Relaxed structures: ScMnRh6

One point defect at a time was put into ScMnRh6: Sc vacancy; Sc-on-Mn antisite; O interstitial. The perfect cell has 32 atoms. Its lattice was held, and the atoms relaxed.

ScMnRh6 (Pmmm), spin-polarized, relaxed in r2SCAN:
{"group": "Pmmm", "cell": {"a": 3.853, "b": 5.445, "c": 5.448}, "sites": [["Mn", "1g", 0, 0.5, 0.5], ["Rh", "1c", 0, 0, 0.5], ["Rh", "1e", 0, 0.5, 0], ["Rh", "4v", 0.5, 0.2564, 0.2559], ["Sc", "1a", 0, 0, 0]]}

ScMnRh6 (Pmmm), spin-polarized, relaxed in PBEsol:
{"group": "Pmmm", "cell": {"a": 3.808, "b": 5.394, "c": 5.395}, "sites": [["Mn", "1g", 0, 0.5, 0.5], ["Rh", "1c", 0, 0, 0.5], ["Rh", "1e", 0, 0.5, 0], ["Rh", "4v", 0.5, 0.2586, 0.2582], ["Sc", "1a", 0, 0, 0]]}

A neutral Sc vacancy in ScMnRh6 (Pmmm), 32-atom cell, spin-polarized, relaxed in r2SCAN:
{"group": "Fmm2", "cell": {"a": 7.706, "b": 10.896, "c": 21.781}, "sites": [["Mn", "8c", 0, 0.2456, 0.6237], ["Mn", "8c", 0, 0.2456, 0.3764], ["Rh", "4a", 0, 0, 0.1203], ["Rh", "4a", 0, 0, 0.3751], ["Rh", "4a", 0, 0, 0.6249], ["Rh", "4a", 0, 0, 0.8797], ["Rh", "8c", 0, 0.241, 0], ["Rh", "8c", 0, 0.25, 0.75], ["Rh", "16e", 0.2433, 0.1245, 0.0619], ["Rh", "16e", 0.2433, 0.1245, 0.9381], ["Rh", "16e", 0.2498, 0.1275, 0.1854], ["Rh", "16e", 0.2498, 0.1275, 0.8146], ["Sc", "4a", 0, 0, 0.2486], ["Sc", "4a", 0, 0, 0.5], ["Sc", "4a", 0, 0, 0.7514]]}

A neutral Sc vacancy in ScMnRh6 (Pmmm), 32-atom cell, spin-polarized, relaxed in PBEsol:
{"group": "Fmm2", "cell": {"a": 7.615, "b": 10.79, "c": 21.576}, "sites": [["Mn", "8c", 0, 0.2453, 0.6233], ["Mn", "8c", 0, 0.2453, 0.3769], ["Rh", "4a", 0, 0, 0.1206], ["Rh", "4a", 0, 0, 0.3753], ["Rh", "4a", 0, 0, 0.6248], ["Rh", "4a", 0, 0, 0.8793], ["Rh", "8c", 0, 0.2419, 0], ["Rh", "8c", 0, 0.25, 0.2499], ["Rh", "16e", 0.2442, 0.1267, 0.0627], ["Rh", "16e", 0.2442, 0.1267, 0.9373], ["Rh", "16e", 0.2497, 0.1289, 0.8153], ["Rh", "16e", 0.2497, 0.1289, 0.1847], ["Sc", "4a", 0, 0, 0.2488], ["Sc", "4a", 0, 0, 0.5], ["Sc", "4a", 0, 0, 0.7512]]}

A neutral Sc-on-Mn antisite in ScMnRh6 (Pmmm), 32-atom cell, spin-polarized, relaxed in r2SCAN:
{"group": "Fmmm", "cell": {"a": 7.706, "b": 10.896, "c": 21.781}, "sites": [["Mn", "4b", 0, 0, 0.5], ["Mn", "8i", 0, 0, 0.2506], ["Rh", "8c", 0, 0.25, 0.25], ["Rh", "8h", 0, 0.2467, 0.5], ["Rh", "8i", 0, 0, 0.1279], ["Rh", "8i", 0, 0, 0.3743], ["Rh", "32p", 0.2453, 0.1228, 0.438], ["Rh", "32p", 0.25, 0.1223, 0.1894], ["Sc", "4a", 0, 0, 0], ["Sc", "16m", 0, 0.2482, 0.1247]]}

A neutral Sc-on-Mn antisite in ScMnRh6 (Pmmm), 32-atom cell, spin-polarized, relaxed in PBEsol:
{"group": "Fmmm", "cell": {"a": 7.615, "b": 10.79, "c": 21.576}, "sites": [["Mn", "4b", 0, 0, 0.5], ["Mn", "8i", 0, 0, 0.2505], ["Rh", "8c", 0, 0.25, 0.25], ["Rh", "8h", 0, 0.246, 0.5], ["Rh", "8i", 0, 0, 0.1287], ["Rh", "8i", 0, 0, 0.3734], ["Rh", "32p", 0.2434, 0.1221, 0.4382], ["Rh", "32p", 0.2496, 0.1212, 0.31], ["Sc", "4a", 0, 0, 0], ["Sc", "16m", 0, 0.2481, 0.1246]]}

A neutral O interstitial in ScMnRh6 (Pmmm), 32-atom cell, spin-polarized, relaxed in r2SCAN:
{"group": "Fmm2", "cell": {"a": 7.706, "b": 10.896, "c": 21.781}, "sites": [["Mn", "8b", 0.25, 0.25, 0.1264], ["Mn", "8b", 0.25, 0.25, 0.3733], ["O", "4a", 0, 0, 0], ["Rh", "8b", 0.25, 0.25, 0.0001], ["Rh", "8b", 0.25, 0.25, 0.2501], ["Rh", "8c", 0, 0.1276, 0.8136], ["Rh", "8c", 0, 0.1276, 0.1864], ["Rh", "8c", 0, 0.1284, 0.6866], ["Rh", "8c", 0, 0.1284, 0.3134], ["Rh", "8c", 0, 0.129, 0.5653], ["Rh", "8c", 0, 0.129, 0.4347], ["Rh", "8c", 0, 0.1345, 0.9317], ["Rh", "8c", 0, 0.1346, 0.0684], ["Rh", "8d", 0.2483, 0, 0.3737], ["Rh", "8d", 0.2484, 0, 0.6263], ["Sc", "8d", 0.2331, 0, 0.5], ["Sc", "8d", 0.25, 0, 0.25]]}

A neutral O interstitial in ScMnRh6 (Pmmm), 32-atom cell, spin-polarized, relaxed in PBEsol:
{"group": "Fmm2", "cell": {"a": 7.615, "b": 10.79, "c": 21.576}, "sites": [["Mn", "8b", 0.25, 0.25, 0.1265], ["Mn", "8b", 0.25, 0.25, 0.3736], ["O", "4a", 0, 0, 0], ["Rh", "8b", 0.25, 0.25, 0.25], ["Rh", "8b", 0.25, 0.25, 0.5], ["Rh", "8c", 0, 0.1291, 0.1862], ["Rh", "8c", 0, 0.1291, 0.8138], ["Rh", "8c", 0, 0.1294, 0.314], ["Rh", "8c", 0, 0.1294, 0.686], ["Rh", "8c", 0, 0.1297, 0.5661], ["Rh", "8c", 0, 0.1297, 0.4339], ["Rh", "8c", 0, 0.1349, 0.0684], ["Rh", "8c", 0, 0.1349, 0.9316], ["Rh", "8d", 0.2492, 0, 0.6263], ["Rh", "8d", 0.2492, 0, 0.3737], ["Sc", "8d", 0.2322, 0, 0.5], ["Sc", "8d", 0.25, 0, 0.75]]}
